Trigonal Ga2Al2B3P7 from first principles

The starting structure is that of GaP (F-43m), with 3/7 of the Ga replaced by B and 2/7 of the Ga replaced by Al in one ordered arrangement.

How was it computed?
Structure relaxed by r2SCAN in the program VASP. Also run on that structure: the hybrid HSE06 (VASP). Relaxed separately: PBEsol (VASP).

Computing times, on virtual CPUs of a shared Intel Xeon server
Method | k-points | One run
r2SCAN (VASP) | 11×11×11 | 3.9 min on 16 CPUs
PBEsol (VASP) | 11×11×11 | 3.5 min on 8 CPUs
TASK (VASP) | 11×11×11 | 8.5 min on 8 CPUs
HSE06 (VASP) | 4×4×4 | 23 min on 16 CPUs
One run is the wall time to compute the 14-atom cell from scratch, at fixed geometry with those k-points, plus any analysis of its bands, orbitals and charges, which differs between methods. Semilocal runs correct the energies, forces and stresses of HSE06 (VASP) for a coarse k-mesh, and a single run's time leaves them out.

The formation energy's elemental references include orthorhombic P. The HSE06 k-mesh is coarse, which can put its gap about 0.1 eV off.

What does the calculation predict?
Property | r2SCAN | HSE06 | PBEsol
Band gap (eV) | 0.83 | 1.35 | 0.36
Formation energy (eV/atom) | −0.314 | n/a | −0.217
Volume per atom (Å³) | 16.53 | n/a | 16.37
Harmonic-mean electron mass (m_e) | 0.424 | n/a | 0.431
Harmonic-mean hole mass (m_e) | 0.34 | n/a | 0.34

In r2SCAN the gap is indirect; the valence edge is mainly P p.

What is known of its stability?
At 0 K, the machine-learned potential MACE-MPA-0 finds no imaginary vibration in a supercell of 56 atoms.

Where are the atoms?
The crystal is trigonal (R3m). Its primitive cell in extended XYZ format, in Å:
14
Lattice="1.79 3.1004 0 -1.79 3.1004 0 0 -2.0669 20.8545" pbc="T T T"
B 0 0 17.427
B 0 2.067 14.855
B 0 4.134 12.279
Al 0 4.134 20.41
Al 0 0 9.355
P 0 4.134 18.039
P 0 0 15.47
P 0 2.067 12.897
P 0 4.134 10.304
P 0 0 7.011
P 0 2.067 3.749
P 0 4.134 0.496
Ga 0 2.067 6.077
Ga 0 4.134 2.826

Al has 4 P at 2.27 to 2.37 Å; Ga has 4 P at 2.26 to 2.33 Å; B has 4 P at 1.96 to 2.16 Å.